Relaxed structures: CuHg2BSe4

In CuHg2BSe4, one Cu atom in 5 was replaced by Zn or Cd. All runs used one cell of 40 atoms, in which the atoms and the lattice relaxed.

CuHg2BSe4 (I-4), relaxed in BEEF-vdW (VASP):
{"group": "I-4", "cell": {"a": 5.912, "c": 10.94}, "sites": [["B", "2c", 0, 0.5, 0.25], ["Cu", "2a", 0, 0, 0], ["Hg", "2b", 0, 0, 0.5], ["Hg", "2d", 0, 0.5, 0.75], ["Se", "8g", 0.1802, 0.2796, 0.1352]]}

CuHg2BSe4 (I-4), relaxed in r2SCAN+SOC (our DFT code):
{"group": "I-4", "cell": {"a": 5.754, "c": 10.787}, "sites": [["B", "2c", 0, 0.5, 0.25], ["Cu", "2a", 0, 0, 0], ["Hg", "2b", 0, 0, 0.5], ["Hg", "2d", 0, 0.5, 0.75], ["Se", "8g", 0.1851, 0.2766, 0.1344]]}

Zn substituting for Cu in CuHg2BSe4 (I-4), 1 in 5, relaxed in r2SCAN (our DFT code):
{"group": "I-4", "cell": {"a": 13.13, "c": 10.525}, "sites": [["B", "2c", 0, 0.5, 0.25], ["B", "8g", 0.0983, 0.8, 0.7502], ["Cu", "8g", 0.0989, 0.2993, 0.5002], ["Hg", "2b", 0, 0, 0.5], ["Hg", "2d", 0, 0.5, 0.75], ["Hg", "8g", 0.0994, 0.3043, 0.9923], ["Hg", "8g", 0.1054, 0.7967, 0.2536], ["Se", "8g", 0.0258, 0.1705, 0.6345], ["Se", "8g", 0.0287, 0.6247, 0.3665], ["Se", "8g", 0.0728, 0.6748, 0.8658], ["Se", "8g", 0.0748, 0.1335, 0.1354], ["Se", "8g", 0.2224, 0.7731, 0.6322], ["Zn", "2a", 0, 0, 0]]}

Zn substituting for Cu in CuHg2BSe4 (I-4), 1 in 5, relaxed in PBEsol (our DFT code):
{"group": "I-4", "cell": {"a": 13.001, "c": 10.479}, "sites": [["B", "2c", 0, 0.5, 0.25], ["B", "8g", 0.0985, 0.7997, 0.7498], ["Cu", "8g", 0.099, 0.2995, 0.5001], ["Hg", "2b", 0, 0, 0.5], ["Hg", "2d", 0, 0.5, 0.75], ["Hg", "8g", 0.0991, 0.3039, 0.9935], ["Hg", "8g", 0.1053, 0.7972, 0.2534], ["Se", "8g", 0.0262, 0.1707, 0.6338], ["Se", "8g", 0.0287, 0.6254, 0.3666], ["Se", "8g", 0.0728, 0.674, 0.8659], ["Se", "8g", 0.0742, 0.134, 0.1361], ["Se", "8g", 0.2233, 0.7727, 0.6317], ["Zn", "2a", 0, 0, 0]]}

Zn substituting for Cu in CuHg2BSe4 (I-4), 1 in 5, relaxed in BEEF-vdW (VASP):
{"group": "I-4", "cell": {"a": 13.447, "c": 10.683}, "sites": [["B", "2c", 0, 0.5, 0.25], ["B", "8g", 0.098, 0.8001, 0.7506], ["Cu", "8g", 0.0986, 0.2992, 0.5], ["Hg", "2b", 0, 0, 0.5], ["Hg", "2d", 0, 0.5, 0.75], ["Hg", "8g", 0.0993, 0.3042, 0.9924], ["Hg", "8g", 0.1056, 0.7966, 0.2527], ["Se", "8g", 0.0242, 0.1713, 0.6355], ["Se", "8g", 0.0279, 0.6229, 0.3656], ["Se", "8g", 0.0735, 0.6767, 0.8653], ["Se", "8g", 0.0766, 0.1325, 0.136], ["Se", "8g", 0.2201, 0.774, 0.633], ["Zn", "2a", 0, 0, 0]]}

Zn substituting for Cu in CuHg2BSe4 (I-4), 1 in 5, relaxed in r2SCAN+SOC (our DFT code):
{"group": "I-4", "cell": {"a": 13.078, "c": 10.555}, "sites": [["B", "2c", 0, 0.5, 0.25], ["B", "8g", 0.0982, 0.7999, 0.7501], ["Cu", "8g", 0.0988, 0.2994, 0.5002], ["Hg", "2b", 0, 0, 0.5], ["Hg", "2d", 0, 0.5, 0.75], ["Hg", "8g", 0.0994, 0.3042, 0.9928], ["Hg", "8g", 0.1055, 0.7967, 0.2533], ["Se", "8g", 0.0262, 0.17, 0.6346], ["Se", "8g", 0.0292, 0.6251, 0.3663], ["Se", "8g", 0.0722, 0.6744, 0.8657], ["Se", "8g", 0.0745, 0.134, 0.1355], ["Se", "8g", 0.2227, 0.7725, 0.6322], ["Zn", "2a", 0, 0, 0]]}

Zn substituting for Cu in CuHg2BSe4 (I-4), 1 in 5, relaxed in HSE06 (our DFT code):
{"group": "I-4", "cell": {"a": 13.027, "c": 10.735}, "sites": [["B", "2d", 0, 0.5, 0.75], ["B", "8g", 0.0977, 0.8002, 0.2494], ["Cu", "8g", 0.0987, 0.2993, 0.4996], ["Hg", "2b", 0, 0, 0.5], ["Hg", "2c", 0, 0.5, 0.25], ["Hg", "8g", 0.0998, 0.3042, 0.0066], ["Hg", "8g", 0.1057, 0.7964, 0.7474], ["Se", "8g", 0.0261, 0.1684, 0.3634], ["Se", "8g", 0.0305, 0.6247, 0.6353], ["Se", "8g", 0.0706, 0.6751, 0.1356], ["Se", "8g", 0.0746, 0.1347, 0.8639], ["Se", "8g", 0.2218, 0.7717, 0.3657], ["Zn", "2a", 0, 0, 0]]}

Cd substituting for Cu in CuHg2BSe4 (I-4), 1 in 5, relaxed in r2SCAN (our DFT code):
{"group": "I-4", "cell": {"a": 13.16, "c": 10.614}, "sites": [["B", "2c", 0, 0.5, 0.25], ["B", "8g", 0.1012, 0.7978, 0.7452], ["Cd", "2a", 0, 0, 0], ["Cu", "8g", 0.1007, 0.2996, 0.5002], ["Hg", "2b", 0, 0, 0.5], ["Hg", "2d", 0, 0.5, 0.75], ["Hg", "8g", 0.0948, 0.3058, 0.9957], ["Hg", "8g", 0.1094, 0.7961, 0.2592], ["Se", "8g", 0.0238, 0.1715, 0.6319], ["Se", "8g", 0.0269, 0.6243, 0.3667], ["Se", "8g", 0.074, 0.6746, 0.8632], ["Se", "8g", 0.0764, 0.1413, 0.1474], ["Se", "8g", 0.2235, 0.7685, 0.6273]]}

Cd substituting for Cu in CuHg2BSe4 (I-4), 1 in 5, relaxed in PBEsol (our DFT code):
{"group": "I-4", "cell": {"a": 13.03, "c": 10.559}, "sites": [["B", "2c", 0, 0.5, 0.25], ["B", "8g", 0.1012, 0.7975, 0.7451], ["Cd", "2a", 0, 0, 0], ["Cu", "8g", 0.1009, 0.2999, 0.5001], ["Hg", "2b", 0, 0, 0.5], ["Hg", "2d", 0, 0.5, 0.75], ["Hg", "8g", 0.0951, 0.3051, 0.9966], ["Hg", "8g", 0.1092, 0.7966, 0.2596], ["Se", "8g", 0.0243, 0.1718, 0.6311], ["Se", "8g", 0.0269, 0.6249, 0.3671], ["Se", "8g", 0.0736, 0.6739, 0.8636], ["Se", "8g", 0.0755, 0.1415, 0.1482], ["Se", "8g", 0.2245, 0.7683, 0.6274]]}

Cd substituting for Cu in CuHg2BSe4 (I-4), 1 in 5, relaxed in BEEF-vdW (VASP):
{"group": "I-4", "cell": {"a": 13.482, "c": 10.771}, "sites": [["B", "2c", 0, 0.5, 0.25], ["B", "8g", 0.101, 0.7978, 0.7454], ["Cd", "2a", 0, 0, 0], ["Cu", "8g", 0.1004, 0.2998, 0.4999], ["Hg", "2b", 0, 0, 0.5], ["Hg", "2d", 0, 0.5, 0.75], ["Hg", "8g", 0.0948, 0.3055, 0.9959], ["Hg", "8g", 0.1095, 0.7962, 0.2582], ["Se", "8g", 0.0219, 0.1725, 0.6326], ["Se", "8g", 0.0264, 0.6224, 0.3657], ["Se", "8g", 0.0747, 0.6765, 0.8626], ["Se", "8g", 0.0782, 0.14, 0.1481], ["Se", "8g", 0.2213, 0.7694, 0.6279]]}

Cd substituting for Cu in CuHg2BSe4 (I-4), 1 in 5, relaxed in r2SCAN+SOC (our DFT code):
{"group": "I-4", "cell": {"a": 13.108, "c": 10.642}, "sites": [["B", "2c", 0, 0.5, 0.25], ["B", "8g", 0.1011, 0.7978, 0.7453], ["Cd", "2a", 0, 0, 0], ["Cu", "8g", 0.1007, 0.2996, 0.5003], ["Hg", "2b", 0, 0, 0.5], ["Hg", "2d", 0, 0.5, 0.75], ["Hg", "8g", 0.095, 0.3059, 0.9959], ["Hg", "8g", 0.1093, 0.7962, 0.2587], ["Se", "8g", 0.0242, 0.171, 0.6321], ["Se", "8g", 0.0274, 0.6248, 0.3666], ["Se", "8g", 0.0734, 0.6743, 0.8633], ["Se", "8g", 0.0761, 0.1417, 0.1473], ["Se", "8g", 0.2239, 0.768, 0.6276]]}

Cd substituting for Cu in CuHg2BSe4 (I-4), 1 in 5, relaxed in HSE06 (our DFT code):
{"group": "I-4", "cell": {"a": 13.052, "c": 10.824}, "sites": [["B", "2d", 0, 0.5, 0.75], ["B", "8g", 0.1003, 0.7978, 0.2536], ["Cd", "2a", 0, 0, 0], ["Cu", "8g", 0.1006, 0.2996, 0.5], ["Hg", "2b", 0, 0, 0.5], ["Hg", "2c", 0, 0.5, 0.25], ["Hg", "8g", 0.0964, 0.3054, 0.0038], ["Hg", "8g", 0.1086, 0.7962, 0.7411], ["Se", "8g", 0.024, 0.1696, 0.3662], ["Se", "8g", 0.029, 0.624, 0.6349], ["Se", "8g", 0.0714, 0.6748, 0.1375], ["Se", "8g", 0.0764, 0.1416, 0.8533], ["Se", "8g", 0.2232, 0.7674, 0.3691]]}
